Relaxed structures from a DFT study of H on Si's site in RuSi (P213)

They can include metastable forms and reference structures, such as a clean host or a free molecule. Learned potentials proposed many of the starting structures, and made any amorphous part.

A periodic cell (HRu36Si35, charge -3), relaxed in r2SCAN:
72
Lattice="0 -4.7051 -9.4102 -9.4102 0 4.7051 -4.7051 9.4102 0" pbc="T T T"
Ru -5.285 2.867 -7.6
Si -2.778 -2.775 -7.478
Si -5.049 5.153 -6.687
Si -5.13 -4.32 -6.647
Si -5.137 0.392 -6.647
Ru -7.628 -0.58 -6.495
Ru -2.926 -0.575 -6.491
Ru -7.62 4.125 -6.489
Ru -6.492 -2.928 -5.29
Ru -1.793 -2.946 -5.281
Ru -11.206 1.774 -5.283
Ru -6.513 1.745 -5.245
Si -4.311 -1.947 -5.106
Si -4.312 2.742 -5.128
Si -9.017 2.757 -5.119
Si -8.946 -1.988 -5.041
Si -6.693 -0.495 -4.269
Si -11.353 -0.431 -4.303
Si -1.937 -0.43 -4.299
Si -6.646 4.275 -4.304
Ru -8.903 -4.198 -4.194
Si -11.395 4.355 -4.234
Ru -8.851 5.256 -4.156
Ru -8.872 0.549 -4.144
Ru -4.145 0.545 -4.141
Ru -4.145 5.244 -4.148
Ru -10.005 -1.808 -2.915
Ru -5.266 -1.821 -2.9
Ru -9.993 2.888 -2.928
Ru -5.281 2.891 -2.918
Ru -5.269 7.591 -2.94
Si -12.189 1.925 -2.772
Si -7.484 1.922 -2.771
Si -2.775 1.93 -2.776
Si -7.481 6.637 -2.775
H -6.945 -2.224 -2.239
Si -9.893 5.11 -1.977
Si -9.821 0.376 -1.936
Si -5.128 0.378 -1.941
Si -5.132 5.099 -1.949
Ru -7.607 -0.558 -1.784
Ru -2.901 -0.573 -1.782
Ru -12.328 4.108 -1.781
Ru -7.638 4.137 -1.8
Ru -2.928 4.135 -1.798
Ru -11.198 1.765 -0.57
Ru -6.498 1.781 -0.566
Ru -1.803 1.794 -0.578
Ru -11.206 6.48 -0.555
Ru -6.494 6.478 -0.573
Si -8.986 -1.99 -0.48
Si -4.294 2.747 -0.412
Si -9.01 2.757 -0.414
Si -9.006 7.448 -0.425
Si -4.306 7.489 -0.401
Si -6.652 -0.433 0.408
Si -11.35 4.282 0.399
Si -6.651 4.277 0.399
Si -6.611 8.998 0.409
Ru -4.137 0.54 0.558
Ru -8.847 0.553 0.562
Ru -8.847 5.252 0.555
Ru -4.145 5.254 0.551
Ru -9.992 2.895 1.789
Ru -5.277 2.897 1.782
Ru -9.967 7.594 1.788
Si -7.479 1.928 1.933
Si -12.181 6.638 1.919
Si -7.483 6.622 1.951
Si -9.816 0.38 2.788
Si -9.828 5.087 2.77
Ru -12.309 8.826 2.903

A periodic cell (HRu36Si35, charge -2, atomic moments summing to 1 μB), relaxed in r2SCAN:
72
Lattice="0 -4.7051 -9.4102 -9.4102 0 4.7051 -4.7051 9.4102 0" pbc="T T T"
Ru -5.282 2.871 -7.597
Si -2.771 -2.774 -7.475
Si -5.046 5.155 -6.683
Si -5.128 -4.317 -6.641
Si -5.131 0.398 -6.648
Ru -7.619 -0.579 -6.495
Ru -2.922 -0.571 -6.49
Ru -7.62 4.124 -6.485
Ru -6.488 -2.923 -5.288
Ru -1.793 -2.943 -5.278
Ru -11.203 1.773 -5.282
Ru -6.507 1.748 -5.247
Si -4.309 -1.94 -5.106
Si -4.307 2.747 -5.126
Si -9.01 2.758 -5.118
Si -8.941 -1.981 -5.039
Si -6.685 -0.489 -4.265
Si -11.35 -0.431 -4.299
Si -1.933 -0.427 -4.3
Si -6.641 4.277 -4.303
Ru -8.902 -4.194 -4.19
Si -11.396 4.354 -4.23
Ru -4.142 0.547 -4.138
Ru -8.867 0.552 -4.144
Ru -8.85 5.263 -4.145
Ru -4.145 5.253 -4.148
Ru -9.997 -1.807 -2.91
Ru -5.275 -1.828 -2.886
Ru -9.987 2.898 -2.929
Ru -5.277 2.894 -2.916
Ru -5.271 7.596 -2.937
Si -12.187 1.93 -2.771
Si -7.479 1.922 -2.77
Si -2.769 1.931 -2.777
Si -7.476 6.631 -2.769
H -6.963 -2.225 -2.217
Si -9.886 5.11 -1.963
Si -9.816 0.383 -1.938
Si -5.124 0.387 -1.94
Si -5.129 5.102 -1.948
Ru -7.595 -0.556 -1.79
Ru -2.906 -0.574 -1.783
Ru -12.323 4.111 -1.773
Ru -7.635 4.132 -1.798
Ru -2.923 4.136 -1.797
Ru -11.198 1.766 -0.571
Ru -6.49 1.784 -0.562
Ru -1.8 1.794 -0.58
Ru -6.49 6.48 -0.572
Si -8.986 -1.979 -0.475
Ru -11.204 6.488 -0.548
Si -9.007 2.757 -0.414
Si -4.29 2.753 -0.412
Si -8.994 7.45 -0.418
Si -4.304 7.494 -0.401
Si -6.65 -0.431 0.414
Si -11.347 4.286 0.406
Si -6.642 4.28 0.403
Si -6.608 8.996 0.408
Ru -4.138 5.26 0.549
Ru -4.133 0.543 0.565
Ru -8.846 0.554 0.557
Ru -8.842 5.254 0.556
Ru -9.986 2.899 1.789
Ru -5.269 2.897 1.785
Ru -9.963 7.595 1.792
Si -7.477 1.929 1.933
Si -12.184 6.643 1.924
Si -7.477 6.624 1.951
Si -9.812 0.384 2.786
Si -9.822 5.092 2.771
Ru -12.304 8.832 2.904

A periodic cell (HRu80Si79, charge -3), relaxed in r2SCAN:
160
Lattice="4.7051 9.4102 9.4102 9.4102 -4.7051 9.4102 4.7051 9.4102 -9.4102" pbc="T T T"
Ru 6.496 8.822 -6.484
Si 5.107 7.468 -5.13
Si 7.47 9.006 -4.306
Si 7.465 13.694 -4.302
Ru 5.266 5.267 -4.14
Ru 5.264 9.959 -4.14
Ru 4.136 7.609 -2.913
Ru 8.838 7.621 -2.922
Ru 8.848 12.335 -2.91
Si 6.642 6.64 -2.771
Si 6.646 11.35 -2.787
Si 4.284 5.105 -1.934
Si 8.998 5.114 -1.938
Si 8.99 9.824 -1.944
Si 9 14.533 -1.937
Ru 6.49 4.135 -1.786
Ru 6.487 8.839 -1.785
Ru 11.189 8.854 -1.793
Ru 2.924 1.79 -0.585
Ru 7.623 6.491 -0.569
Ru 12.311 6.513 -0.572
Ru 7.613 11.196 -0.57
Si 5.104 2.766 -0.404
Si 5.109 7.457 -0.418
Si 9.828 7.463 -0.418
Si 9.817 12.176 -0.418
Si 2.725 4.222 0.43
Si 7.47 4.29 0.413
Si 12.211 4.308 0.411
Si 7.467 8.993 0.411
Si 12.175 8.985 0.407
Si 7.469 13.702 0.411
Ru 0.514 0.514 0.517
Ru 5.272 5.266 0.569
Ru 9.973 5.26 0.566
Ru 5.266 9.971 0.565
Ru 9.971 9.973 0.563
Ru 9.973 14.678 0.56
Ru 4.154 2.914 1.794
Ru 8.837 2.908 1.786
Ru 4.138 7.618 1.785
Ru 8.84 7.618 1.784
Ru 13.527 7.626 1.793
Ru 8.839 12.325 1.786
Ru 8.834 17.013 1.809
Si 6.624 1.94 1.94
Si 6.643 6.637 1.941
Si 11.351 6.637 1.933
Si 6.64 11.346 1.936
Si 11.35 11.342 1.937
Si 11.344 16.054 1.934
H 2.51 2.506 2.509
Si 4.222 0.427 2.729
Si 13.781 5.178 2.727
Si 4.281 5.104 2.763
Si 8.997 5.109 2.766
Si 8.993 9.818 2.765
Si 13.711 9.806 2.771
Si 8.993 14.532 2.763
Ru 6.5 4.145 2.926
Ru 11.194 4.13 2.918
Ru 6.49 8.843 2.918
Ru 11.186 8.843 2.919
Ru 11.192 13.545 2.916
Ru 7.616 1.784 4.138
Ru 7.625 6.493 4.14
Ru 12.32 6.48 4.133
Ru 7.617 11.193 4.137
Ru 12.326 11.194 4.137
Ru 12.328 15.888 4.139
Ru 2.912 1.795 4.154
Ru 12.315 1.777 4.151
Si 14.542 7.43 4.221
Si 5.102 2.759 4.279
Si 9.82 2.759 4.29
Si 5.118 7.472 4.297
Si 9.828 7.46 4.289
Si 9.819 12.171 4.288
Si 14.528 12.175 4.291
Si 7.457 -0.417 5.114
Si 7.469 4.292 5.121
Si 12.182 4.283 5.107
Si 7.466 8.994 5.128
Si 12.179 8.989 5.111
Si 7.458 13.696 5.124
Si 12.171 13.695 5.118
Ru 5.263 0.567 5.269
Ru 9.962 0.557 5.271
Ru 5.27 5.272 5.273
Ru 9.974 5.257 5.269
Ru 5.261 9.973 5.272
Ru 9.973 9.971 5.272
Ru 14.682 9.978 5.271
Ru 14.68 14.676 5.271
Ru 8.832 -1.792 6.49
Ru 8.84 2.909 6.492
Ru 4.141 7.625 6.499
Ru 8.858 7.61 6.487
Ru 13.558 7.611 6.468
Ru 8.841 12.325 6.482
Ru 13.548 12.325 6.493
Si 6.639 -2.765 6.645
Si 6.637 1.938 6.642
Si 6.649 6.644 6.645
Si 11.357 6.639 6.63
Si 6.639 11.341 6.648
Si 11.346 11.346 6.642
Si 16.059 11.35 6.641
Si 11.346 1.922 6.651
Si 8.989 0.395 7.479
Si 8.998 5.113 7.47
Si 13.698 5.11 7.465
Si 8.988 9.812 7.473
Si 13.698 9.812 7.461
Ru 11.185 -0.574 7.618
Ru 6.495 4.14 7.623
Ru 11.197 4.131 7.622
Ru 6.516 8.838 7.61
Ru 11.203 8.841 7.616
Ru 15.899 8.843 7.62
Ru 15.904 13.549 7.627
Ru 7.617 1.787 8.845
Ru 7.624 6.49 8.84
Ru 12.326 6.487 8.838
Ru 12.328 11.191 8.84
Ru 17.031 11.196 8.847
Ru 12.318 1.762 8.855
Si 9.821 2.758 8.996
Si 5.112 7.506 9.013
Si 9.812 7.475 8.992
Si 14.523 7.467 8.988
Si 14.529 12.173 8.997
Si 9.886 -1.981 9.078
Si 7.468 4.294 9.822
Si 12.171 4.284 9.822
Si 12.169 8.995 9.821
Si 7.43 9.077 9.89
Ru 9.962 0.562 9.976
Ru 9.974 5.264 9.971
Ru 9.973 9.97 9.964
Ru 14.677 9.97 9.975
Ru 8.84 2.915 11.196
Ru 8.838 7.613 11.19
Ru 13.542 7.618 11.193
Si 11.335 6.651 11.345
Si 11.352 1.921 11.352
Si 16.052 11.346 11.35
Si 8.997 5.116 12.172
Si 13.697 5.114 12.177
Si 13.692 9.818 12.175
Ru 11.205 -0.549 12.33
Ru 11.196 4.137 12.324
Ru 15.895 8.84 12.328
Ru 11.176 8.853 12.32
Ru 12.319 6.493 13.545
Ru 12.334 1.797 13.555
Si 9.812 7.474 13.694
Si 14.519 7.468 13.705
Si 12.176 4.292 14.531
Si 13.719 5.113 16.92

A periodic cell (HRu80Si79, charge -3), relaxed in r2SCAN:
160
Lattice="4.7051 9.4102 9.4102 9.4102 -4.7051 9.4102 4.7051 9.4102 -9.4102" pbc="T T T"
Ru 6.495 8.82 -6.484
Si 5.107 7.468 -5.13
Si 7.471 9.004 -4.306
Si 7.464 13.695 -4.302
Ru 5.265 5.267 -4.142
Ru 5.264 9.958 -4.141
Ru 4.137 7.609 -2.913
Ru 8.839 7.622 -2.92
Ru 8.847 12.337 -2.906
Si 6.643 6.639 -2.77
Si 6.645 11.351 -2.786
Si 4.284 5.106 -1.935
Si 8.999 5.115 -1.938
Si 8.989 9.825 -1.945
Si 9 14.535 -1.936
Ru 6.491 4.133 -1.788
Ru 6.486 8.838 -1.786
Ru 11.187 8.856 -1.795
Ru 2.925 1.79 -0.585
Ru 7.623 6.491 -0.568
Ru 12.308 6.512 -0.573
Ru 7.613 11.197 -0.569
Si 5.104 2.766 -0.404
Si 5.109 7.456 -0.417
Si 9.829 7.463 -0.416
Si 9.818 12.176 -0.416
Si 2.726 4.22 0.43
Si 7.471 4.29 0.413
Si 12.213 4.308 0.41
Si 7.468 8.993 0.41
Si 12.175 8.983 0.407
Si 7.469 13.703 0.41
Ru 0.516 0.515 0.519
Ru 5.274 5.266 0.567
Ru 9.973 5.261 0.565
Ru 5.266 9.971 0.563
Ru 9.97 9.974 0.562
Ru 9.972 14.68 0.558
Ru 4.158 2.917 1.797
Ru 8.839 2.909 1.787
Ru 4.139 7.619 1.786
Ru 8.842 7.619 1.785
Ru 13.528 7.628 1.793
Ru 8.84 12.326 1.787
Ru 8.834 17.013 1.81
Si 6.624 1.94 1.941
Si 6.643 6.637 1.942
Si 11.351 6.638 1.935
Si 6.64 11.346 1.937
Si 11.349 11.342 1.938
Si 11.345 16.055 1.935
H 2.478 2.476 2.477
Si 4.221 0.427 2.729
Si 13.78 5.179 2.727
Si 4.282 5.105 2.761
Si 8.997 5.11 2.766
Si 8.992 9.819 2.765
Si 13.71 9.807 2.77
Si 8.993 14.534 2.762
Ru 6.502 4.142 2.927
Ru 11.192 4.128 2.917
Ru 6.49 8.842 2.916
Ru 11.184 8.842 2.918
Ru 11.192 13.545 2.915
Ru 7.615 1.785 4.139
Ru 7.625 6.494 4.142
Ru 12.319 6.479 4.136
Ru 7.617 11.193 4.138
Ru 12.326 11.195 4.138
Ru 12.328 15.886 4.138
Ru 2.915 1.795 4.158
Ru 12.314 1.776 4.153
Si 14.543 7.429 4.221
Si 5.103 2.76 4.282
Si 9.82 2.759 4.292
Si 5.118 7.474 4.299
Si 9.829 7.46 4.29
Si 9.82 12.171 4.289
Si 14.528 12.175 4.292
Si 7.457 -0.417 5.114
Si 7.471 4.292 5.122
Si 12.181 4.282 5.107
Si 7.466 8.994 5.128
Si 12.179 8.989 5.11
Si 7.458 13.694 5.124
Si 12.17 13.695 5.118
Ru 5.263 0.567 5.269
Ru 9.962 0.558 5.269
Ru 5.271 5.273 5.272
Ru 9.973 5.257 5.268
Ru 5.261 9.973 5.27
Ru 9.972 9.971 5.271
Ru 14.682 9.979 5.269
Ru 14.679 14.677 5.269
Ru 8.832 -1.79 6.49
Ru 8.841 2.909 6.494
Ru 4.143 7.627 6.502
Ru 8.86 7.611 6.487
Ru 13.559 7.612 6.47
Ru 8.842 12.327 6.482
Ru 13.549 12.327 6.494
Si 6.639 -2.764 6.645
Si 6.637 1.938 6.644
Si 6.65 6.643 6.646
Si 11.357 6.639 6.631
Si 11.346 11.346 6.643
Si 16.059 11.35 6.642
Si 11.346 1.921 6.653
Si 6.639 11.341 6.65
Si 8.988 0.396 7.479
Si 8.998 5.114 7.471
Si 13.698 5.111 7.465
Si 8.986 9.813 7.474
Si 13.698 9.814 7.46
Ru 11.185 -0.574 7.616
Ru 6.496 4.14 7.623
Ru 11.197 4.128 7.621
Ru 6.516 8.834 7.606
Ru 11.203 8.84 7.614
Ru 15.9 8.843 7.62
Ru 15.905 13.548 7.625
Ru 7.616 1.787 8.846
Ru 7.624 6.488 8.84
Ru 12.326 6.487 8.838
Ru 12.329 11.192 8.841
Ru 17.031 11.198 8.847
Ru 12.318 1.762 8.855
Si 9.821 2.757 8.997
Si 5.111 7.509 9.015
Si 9.813 7.474 8.992
Si 14.523 7.467 8.99
Si 14.53 12.174 8.998
Si 9.885 -1.981 9.079
Si 7.468 4.294 9.823
Si 12.172 4.284 9.821
Si 12.169 8.994 9.821
Si 7.431 9.076 9.889
Ru 9.962 0.561 9.974
Ru 9.974 5.264 9.97
Ru 9.973 9.969 9.962
Ru 14.677 9.971 9.973
Ru 8.841 2.916 11.196
Ru 8.842 7.614 11.189
Ru 13.542 7.619 11.194
Si 11.336 6.65 11.346
Si 11.352 1.92 11.352
Si 16.052 11.345 11.353
Si 8.997 5.117 12.171
Si 13.698 5.115 12.177
Si 13.692 9.819 12.174
Ru 11.205 -0.548 12.33
Ru 11.198 4.135 12.323
Ru 15.895 8.839 12.326
Ru 11.176 8.851 12.32
Ru 12.319 6.495 13.546
Ru 12.336 1.799 13.555
Si 9.813 7.473 13.695
Si 14.519 7.468 13.706
Si 12.177 4.292 14.531
Si 13.72 5.114 16.922

A periodic cell (HRu80Si79, charge -2, atomic moments summing to 1 μB), relaxed in r2SCAN:
160
Lattice="4.7051 9.4102 9.4102 9.4102 -4.7051 9.4102 4.7051 9.4102 -9.4102" pbc="T T T"
Ru 6.498 8.822 -6.482
Si 5.109 7.472 -5.126
Si 7.476 9.007 -4.304
Si 7.465 13.701 -4.297
Ru 5.267 5.271 -4.139
Ru 5.268 9.968 -4.141
Ru 4.139 7.615 -2.912
Ru 8.84 7.623 -2.917
Ru 8.844 12.335 -2.911
Si 6.643 6.644 -2.768
Si 6.639 11.355 -2.78
Si 4.286 5.11 -1.934
Si 9 5.119 -1.936
Si 8.992 9.824 -1.94
Si 8.999 14.535 -1.934
Ru 6.493 4.139 -1.785
Ru 6.489 8.843 -1.787
Ru 11.191 8.856 -1.791
Ru 2.927 1.796 -0.58
Ru 7.621 6.494 -0.564
Ru 12.313 6.515 -0.567
Ru 7.617 11.2 -0.569
Si 5.11 2.771 -0.401
Si 5.112 7.46 -0.415
Si 9.829 7.468 -0.413
Si 9.821 12.178 -0.412
Si 2.728 4.232 0.433
Si 7.475 4.294 0.413
Si 12.213 4.31 0.413
Si 7.47 8.997 0.412
Si 12.177 8.987 0.413
Si 7.472 13.706 0.413
Ru 0.522 0.524 0.527
Ru 5.268 5.263 0.571
Ru 9.974 5.265 0.566
Ru 5.267 9.975 0.564
Ru 9.971 9.975 0.564
Ru 9.973 14.683 0.562
Ru 4.132 2.903 1.809
Ru 8.837 2.913 1.79
Ru 4.141 7.621 1.787
Ru 8.841 7.62 1.789
Ru 13.531 7.632 1.801
Ru 8.841 12.327 1.789
Ru 8.837 17.017 1.814
Si 6.629 1.934 1.945
Si 6.642 6.639 1.942
Si 11.351 6.642 1.937
Si 6.641 11.349 1.94
Si 11.35 11.345 1.941
Si 11.346 16.056 1.938
H 2.472 2.515 2.524
Si 4.233 0.418 2.741
Si 13.778 5.178 2.732
Si 4.28 5.11 2.763
Si 8.997 5.113 2.767
Si 8.993 9.822 2.767
Si 13.715 9.816 2.774
Si 8.994 14.534 2.765
Ru 6.492 4.139 2.924
Ru 11.193 4.133 2.918
Ru 6.491 8.845 2.92
Ru 11.186 8.846 2.922
Ru 11.194 13.547 2.918
Ru 2.919 1.799 4.145
Ru 7.617 1.787 4.142
Ru 7.623 6.493 4.142
Ru 12.322 6.48 4.138
Ru 7.619 11.196 4.142
Ru 12.327 11.197 4.142
Ru 12.33 15.89 4.142
Ru 12.316 1.78 4.154
Si 14.538 7.443 4.232
Si 5.118 2.758 4.293
Si 9.822 2.761 4.294
Si 5.118 7.479 4.302
Si 9.828 7.463 4.292
Si 9.823 12.174 4.293
Si 14.53 12.179 4.295
Si 7.464 -0.415 5.12
Si 7.471 4.291 5.121
Si 12.181 4.283 5.109
Si 7.469 8.995 5.129
Si 12.179 8.992 5.114
Si 7.463 13.698 5.126
Si 12.173 13.698 5.121
Ru 5.265 0.567 5.27
Ru 9.965 0.56 5.272
Ru 5.268 5.274 5.272
Ru 9.973 5.259 5.269
Ru 5.265 9.977 5.274
Ru 9.974 9.973 5.274
Ru 14.683 9.98 5.271
Ru 14.682 14.679 5.272
Ru 8.837 -1.79 6.496
Ru 8.841 2.912 6.496
Ru 4.146 7.628 6.505
Ru 8.858 7.61 6.491
Ru 13.557 7.616 6.475
Ru 8.847 12.327 6.488
Ru 13.551 12.329 6.498
Si 6.642 -2.763 6.65
Si 6.64 1.936 6.648
Si 6.648 6.645 6.648
Si 11.354 6.642 6.636
Si 11.347 11.349 6.647
Si 16.06 11.354 6.646
Si 11.348 1.926 6.652
Si 6.641 11.345 6.65
Si 8.993 0.399 7.483
Si 8.997 5.116 7.473
Si 13.698 5.114 7.468
Si 8.986 9.815 7.476
Si 13.7 9.819 7.466
Ru 11.19 -0.572 7.621
Ru 6.494 4.14 7.624
Ru 11.197 4.131 7.624
Ru 6.518 8.839 7.611
Ru 11.201 8.844 7.62
Ru 15.901 8.848 7.622
Ru 15.907 13.553 7.629
Ru 7.618 1.789 8.848
Ru 7.623 6.492 8.846
Ru 12.327 6.489 8.841
Ru 12.329 11.196 8.846
Ru 12.321 1.767 8.855
Ru 17.033 11.202 8.851
Si 9.822 2.761 8.999
Si 5.114 7.512 9.019
Si 9.813 7.475 8.994
Si 14.525 7.471 8.993
Si 14.532 12.178 9
Si 9.886 -1.974 9.085
Si 7.469 4.295 9.825
Si 12.173 4.287 9.824
Si 12.173 8.997 9.824
Si 7.434 9.075 9.889
Ru 9.964 0.565 9.976
Ru 9.974 5.267 9.972
Ru 9.974 9.977 9.969
Ru 14.678 9.974 9.976
Ru 8.843 2.918 11.2
Ru 8.843 7.617 11.192
Ru 13.544 7.622 11.197
Si 11.339 6.649 11.349
Si 11.351 1.926 11.355
Si 16.054 11.348 11.354
Si 8.998 5.119 12.173
Si 13.698 5.118 12.178
Si 13.696 9.822 12.177
Ru 11.212 -0.552 12.33
Ru 11.199 4.139 12.326
Ru 15.898 8.842 12.329
Ru 11.182 8.851 12.323
Ru 12.322 6.496 13.55
Ru 12.335 1.802 13.558
Si 9.818 7.473 13.7
Si 14.523 7.472 13.71
Si 12.179 4.294 14.535
Si 13.721 5.116 16.925

A periodic cell (HRu36Si35, charge -2, atomic moments summing to 1 μB), relaxed in r2SCAN:
72
Lattice="0 -4.7051 -9.4102 -9.4102 0 4.7051 -4.7051 9.4102 0" pbc="T T T"
Ru -5.269 2.876 -7.589
Si -2.751 -2.771 -7.464
Si -5.043 5.149 -6.677
Si -5.108 -4.299 -6.629
Si -5.112 0.404 -6.639
Ru -7.61 -0.572 -6.481
Ru -2.903 -0.567 -6.487
Ru -7.593 4.138 -6.481
Ru -6.481 -2.913 -5.276
Ru -1.754 -2.927 -5.272
Ru -11.196 1.789 -5.272
Ru -6.489 1.753 -5.241
Si -8.954 -1.992 -5.088
Si -4.297 -1.926 -5.087
Si -8.995 2.774 -5.113
Si -4.289 2.761 -5.119
Si -11.332 -0.414 -4.295
Si -1.912 -0.422 -4.295
Si -6.619 4.29 -4.294
Ru -8.892 -4.192 -4.192
Si -6.655 -0.481 -4.249
Si -11.382 4.367 -4.224
Ru -8.848 0.571 -4.145
Ru -4.124 0.552 -4.133
Ru -8.822 5.279 -4.144
Ru -4.123 5.258 -4.128
Ru -9.972 -1.802 -2.929
Ru -9.972 2.914 -2.921
Ru -5.264 2.897 -2.907
Ru -5.26 7.604 -2.912
Ru -5.256 -1.827 -2.849
Si -12.174 1.948 -2.767
Si -7.474 1.941 -2.763
Si -2.757 1.941 -2.77
Si -7.467 6.638 -2.753
H -8.071 -1.881 -2.664
Si -9.903 5.148 -1.969
Si -9.819 0.399 -1.942
Si -5.113 0.386 -1.932
Si -5.116 5.105 -1.934
Ru -7.605 -0.563 -1.811
Ru -2.894 -0.567 -1.776
Ru -12.307 4.129 -1.781
Ru -7.627 4.147 -1.79
Ru -2.905 4.144 -1.788
Ru -11.188 1.775 -0.562
Ru -6.484 1.778 -0.557
Ru -1.796 1.796 -0.575
Ru -6.481 6.484 -0.555
Ru -11.188 6.521 -0.504
Si -8.943 -1.964 -0.412
Si -8.993 2.765 -0.413
Si -4.28 2.76 -0.408
Si -8.974 7.457 -0.404
Si -4.291 7.503 -0.391
Si -6.639 -0.444 0.405
Si -11.325 4.306 0.4
Si -6.633 4.282 0.411
Si -6.596 9.002 0.416
Ru -8.834 0.556 0.56
Ru -4.12 0.558 0.576
Ru -8.822 5.261 0.577
Ru -4.122 5.264 0.561
Ru -9.969 2.905 1.789
Ru -5.257 2.906 1.793
Ru -9.944 7.613 1.804
Si -7.463 1.929 1.942
Si -12.167 6.656 1.934
Si -7.464 6.635 1.964
Si -9.803 0.391 2.794
Si -9.811 5.101 2.782
Ru -12.294 8.844 2.908

A periodic cell (HRu36Si35, charge -2, net moment 1 μB), relaxed in HSE06:
72
Lattice="0 -4.7051 -9.4102 -9.4102 0 4.7051 -4.7051 9.4102 0" pbc="T T T"
Ru -5.295 2.881 -7.614
Si -2.765 -2.773 -7.469
Si -5.037 5.159 -6.697
Si -5.126 -4.319 -6.641
Si -5.129 0.395 -6.649
Ru -7.638 -0.593 -6.481
Ru -2.943 -0.584 -6.478
Ru -7.633 4.108 -6.474
Ru -1.779 -2.952 -5.29
Ru -6.476 -2.93 -5.301
Ru -6.497 1.735 -5.262
Ru -11.193 1.76 -5.293
Si -4.309 -1.95 -5.101
Si -4.309 2.744 -5.126
Si -9.017 2.753 -5.117
Si -8.947 -1.999 -5.026
Si -6.693 -0.493 -4.266
Si -11.352 -0.431 -4.307
Si -1.932 -0.428 -4.308
Si -6.643 4.282 -4.311
Ru -8.901 -4.205 -4.193
Si -11.404 4.36 -4.238
Ru -8.849 0.56 -4.14
Ru -4.13 0.557 -4.122
Ru -8.839 5.269 -4.131
Ru -4.134 5.267 -4.14
Ru -10.014 -1.782 -2.918
Ru -5.283 -1.817 -2.891
Ru -9.996 2.912 -2.94
Ru -5.286 2.911 -2.931
Ru -5.279 7.614 -2.943
Si -12.179 1.932 -2.768
Si -7.477 1.926 -2.766
Si -2.761 1.936 -2.772
Si -7.469 6.63 -2.769
H -6.969 -2.187 -2.151
Si -9.884 5.104 -1.965
Si -5.12 5.103 -1.953
Si -9.81 0.384 -1.945
Si -5.124 0.386 -1.943
Ru -7.614 -0.556 -1.776
Ru -2.922 -0.593 -1.777
Ru -12.337 4.09 -1.769
Ru -7.643 4.121 -1.787
Ru -2.936 4.124 -1.791
Ru -11.185 1.749 -0.577
Ru -6.473 1.783 -0.574
Ru -1.801 1.776 -0.589
Ru -11.177 6.478 -0.557
Ru -6.479 6.466 -0.583
Si -8.987 -1.981 -0.477
Si -9.007 2.753 -0.415
Si -4.288 2.751 -0.41
Si -8.99 7.444 -0.407
Si -4.3 7.483 -0.398
Si -6.657 -0.428 0.403
Si -11.35 4.292 0.393
Si -6.645 4.282 0.401
Si -6.617 8.998 0.404
Ru -8.834 0.569 0.571
Ru -4.129 0.558 0.579
Ru -8.826 5.26 0.573
Ru -4.128 5.264 0.568
Ru -9.991 2.916 1.768
Ru -5.275 2.913 1.773
Ru -9.977 7.614 1.78
Si -7.471 1.933 1.939
Si -12.178 6.644 1.924
Si -7.476 6.628 1.955
Si -9.809 0.389 2.783
Si -9.822 5.088 2.768
Ru -12.323 8.817 2.905

A periodic cell (HRu36Si35, charge -3), relaxed in HSE06:
72
Lattice="0 -4.7051 -9.4102 -9.4102 0 4.7051 -4.7051 9.4102 0" pbc="T T T"
Ru -5.298 2.877 -7.614
Si -2.774 -2.774 -7.472
Si -5.038 5.158 -6.694
Si -5.128 -4.322 -6.644
Si -5.132 0.389 -6.648
Ru -7.643 -0.597 -6.486
Ru -2.947 -0.591 -6.477
Ru -7.634 4.108 -6.481
Ru -1.787 -2.953 -5.292
Ru -6.482 -2.941 -5.303
Ru -6.501 1.733 -5.263
Ru -11.197 1.758 -5.292
Si -4.317 -1.955 -5.1
Si -4.315 2.74 -5.129
Si -9.022 2.752 -5.115
Si -8.945 -2.003 -5.029
Si -6.695 -0.501 -4.275
Si -11.356 -0.432 -4.309
Si -1.941 -0.43 -4.303
Si -6.65 4.278 -4.314
Ru -8.904 -4.203 -4.191
Si -11.407 4.361 -4.237
Ru -8.854 0.556 -4.136
Ru -4.128 0.563 -4.125
Ru -8.84 5.261 -4.139
Ru -4.138 5.258 -4.138
Ru -10.019 -1.789 -2.925
Ru -5.262 -1.796 -2.915
Ru -10.001 2.903 -2.939
Ru -5.292 2.91 -2.933
Ru -5.281 7.606 -2.95
Si -12.182 1.927 -2.768
Si -7.482 1.923 -2.767
Si -2.767 1.935 -2.772
Si -7.479 6.641 -2.771
H -6.913 -2.203 -2.206
Si -9.898 5.113 -1.981
Si -5.125 5.1 -1.954
Si -9.815 0.374 -1.941
Si -5.124 0.378 -1.945
Ru -7.624 -0.564 -1.775
Ru -2.914 -0.588 -1.767
Ru -12.34 4.088 -1.773
Ru -7.653 4.119 -1.791
Ru -2.941 4.122 -1.789
Ru -11.186 1.747 -0.581
Ru -6.48 1.775 -0.578
Ru -1.801 1.782 -0.591
Ru -11.192 6.469 -0.555
Ru -6.481 6.464 -0.585
Si -8.989 -1.992 -0.483
Si -4.294 2.743 -0.412
Si -9.014 2.753 -0.413
Si -9.012 7.443 -0.419
Si -4.304 7.482 -0.398
Si -6.659 -0.433 0.399
Si -11.357 4.288 0.388
Si -6.655 4.28 0.392
Si -6.62 9 0.409
Ru -8.836 0.567 0.576
Ru -4.131 0.554 0.576
Ru -8.832 5.263 0.573
Ru -4.132 5.262 0.566
Ru -10.001 2.915 1.769
Ru -5.287 2.914 1.766
Ru -9.977 7.613 1.782
Si -7.476 1.93 1.94
Si -12.173 6.639 1.921
Si -7.481 6.628 1.954
Si -9.813 0.383 2.785
Si -9.826 5.085 2.767
Ru -12.325 8.81 2.907
